YInV2O8 (I-4m2)

The starting structure is a calculated one from the Alexandria database (agm004886942).

How was it computed?
We optimised the atoms and lattice with plane-wave HSE06 in our DFT code, keeping the symmetry. For comparison we relaxed it with r2SCAN (our DFT code), the machine-learned potential PET-MAD-S 1.6 and r2SCAN+D3(BJ)-ATM (our DFT code).

Computing times, on virtual CPUs of a shared AMD EPYC server
Method | k-points | One run
HSE06 (our DFT code) | 5×5×5 | 64 s on 2 CPUs
HSE06 (VASP) | 3×3×3 | not given
r2SCAN (our DFT code) | 5×5×5 | 33 s on 1 CPU
r2SCAN+D3(BJ)-ATM (our DFT code) | 5×5×5 | 18 s on 1 CPU
TM (VASP) | 5×5×5 | not given
HISS (our DFT code) | 3×3×3 | 62 s on 1 CPU
PET-MAD-S 1.6 | n/a | under 1 s on 1 CPU
One run is the wall time to compute the 12-atom cell from scratch, at fixed geometry with those k-points, plus any analysis of its bands, orbitals and charges, which differs between methods. Semilocal runs correct the energies, forces and stresses of HSE06 (VASP) and HISS (our DFT code) for a coarse k-mesh, and a single run's time leaves them out.

What does the calculation predict?
Property | HSE06 | r2SCAN | PET-MAD-S 1.6 | r2SCAN+D3(BJ)-ATM
Band gap (eV) | 4.24 | 3.07 | n/a | 3.09
Formation energy (eV/atom) | −2.592 | −2.745 | n/a | −2.758
Volume per atom (Å³) | 12.70 | 12.77 | 12.76 | 12.69
Harmonic-mean electron mass (m_e) | n/a | 1.996 | n/a | 2.030
Harmonic-mean hole mass (m_e) | n/a | 3.87 | n/a | 3.86
Highest TO phonon at Γ (cm⁻¹) | n/a | n/a | 926 | n/a

In HSE06 the gap is direct; the valence edge is mainly O p; the conduction edge is mainly V d and In s.

What is known of its stability?
At 0 K, PBEsol in our DFT code finds it unstable against strain.

Where are the atoms?
The crystal is tetragonal (I-4m2). Its primitive cell in extended XYZ format, in Å:
12
Lattice="-3.4873 3.4873 3.1326 3.4873 -3.4873 3.1326 3.4873 3.4873 -3.1326" pbc="T T T"
O 0 1.322 4.203
O 1.322 0 2.062
O 3.487 2.165 1.07
O 2.165 3.487 -1.07
O 0 2.19 0.483
O -1.298 3.487 2.65
O 0 4.785 0.483
O 1.298 3.487 2.65
V 0 0 3.133
V 0 3.487 1.566
Y 0 0 0
In 3.487 0 1.566

Y has 8 O at 2.24 to 2.45 Å; V has 4 O at 1.69 to 1.70 Å; In has 8 O at 2.22 to 2.43 Å.